Relaxed structures: MgSc2S4

In MgSc2S4, every S atom was replaced by O or Se. Each began in the structure of MgSc2S4, and the atoms and the lattice relaxed within its symmetry.

MgSc2Se4 (Fd-3m), held on the lattice of MgSc2S4, relaxed in PBEsol (Quantum ESPRESSO):
{"group": "Fd-3m", "origin": 2, "cell": {"a": 10.575}, "sites": [["Mg", "8b", 0.125, 0.125, 0.625], ["Sc", "16c", 0, 0, 0], ["Se", "32e", 0.006, 0.006, 0.244]]}
